Relaxed structures: Co2MnGa

The amount of Ni in Co2MnGa was varied, by putting it in place of one Ga atom in cells of 32 and 16 atoms. In each cell the atoms and the lattice relaxed.

Ni substituting for Ga in Co2MnGa (Fm-3m), 12.5% Ni, spin-polarized, relaxed in PBEsol (our DFT code):
{"group": "Fm-3m", "cell": {"a": 11.252}, "sites": [["Co", "32f", 0.1232, 0.1232, 0.3768], ["Co", "32f", 0.1252, 0.1252, 0.1252], ["Ga", "4a", 0, 0, 0], ["Ga", "24d", 0, 0.25, 0.25], ["Mn", "8c", 0.25, 0.25, 0.25], ["Mn", "24e", 0, 0, 0.2507], ["Ni", "4b", 0, 0, 0.5]]}

Ni substituting for Ga in Co2MnGa (Fm-3m), 12.5% Ni, spin-polarized, relaxed in r2SCAN (VASP):
{"group": "Fm-3m", "cell": {"a": 11.385}, "sites": [["Co", "32f", 0.1227, 0.1227, 0.3773], ["Co", "32f", 0.1255, 0.1255, 0.1255], ["Ga", "4a", 0, 0, 0], ["Ga", "24d", 0, 0.25, 0.25], ["Mn", "8c", 0.25, 0.25, 0.25], ["Mn", "24e", 0, 0, 0.2488], ["Ni", "4b", 0, 0, 0.5]]}

Ni substituting for Ga in Co2MnGa (Fm-3m), 25% Ni, spin-polarized, relaxed in PBEsol (our DFT code):
{"group": "Pm-3m", "cell": {"a": 5.619}, "sites": [["Co", "8g", 0.2532, 0.2532, 0.2532], ["Ga", "3d", 0, 0, 0.5], ["Mn", "1a", 0, 0, 0], ["Mn", "3c", 0, 0.5, 0.5], ["Ni", "1b", 0.5, 0.5, 0.5]]}

Ni substituting for Ga in Co2MnGa (Fm-3m), 25% Ni, spin-polarized, relaxed in r2SCAN (VASP):
{"group": "Pm-3m", "cell": {"a": 5.694}, "sites": [["Co", "8g", 0.2536, 0.2536, 0.2536], ["Ga", "3d", 0, 0, 0.5], ["Mn", "1a", 0, 0, 0], ["Mn", "3c", 0, 0.5, 0.5], ["Ni", "1b", 0.5, 0.5, 0.5]]}

Ni substituting for Ga in Co2MnGa (Fm-3m), 25% Ni, spin-polarized, relaxed in r2SCAN-L (VASP):
{"group": "Pm-3m", "cell": {"a": 5.675}, "sites": [["Co", "8g", 0.2533, 0.2533, 0.2533], ["Ga", "3d", 0, 0, 0.5], ["Mn", "1a", 0, 0, 0], ["Mn", "3c", 0, 0.5, 0.5], ["Ni", "1b", 0.5, 0.5, 0.5]]}

Ni substituting for Ga in Co2MnGa (Fm-3m), 25% Ni, spin-polarized, relaxed in HSE06 (our DFT code) (doubtful):
{"group": "Pm-3m", "cell": {"a": 5.95}, "sites": [["Co", "8g", 0.2556, 0.2556, 0.2556], ["Ga", "3d", 0, 0, 0.5], ["Mn", "1a", 0, 0, 0], ["Mn", "3c", 0, 0.5, 0.5], ["Ni", "1b", 0.5, 0.5, 0.5]]}

Ni substituting for Ga in Co2MnGa (Fm-3m), 25% Ni, spin-polarized, relaxed in LDA (SIESTA):
{"group": "Pm-3m", "cell": {"a": 5.563}, "sites": [["Co", "8g", 0.2529, 0.2529, 0.2529], ["Ga", "3d", 0, 0, 0.5], ["Mn", "1a", 0, 0, 0], ["Mn", "3c", 0, 0.5, 0.5], ["Ni", "1b", 0.5, 0.5, 0.5]]}
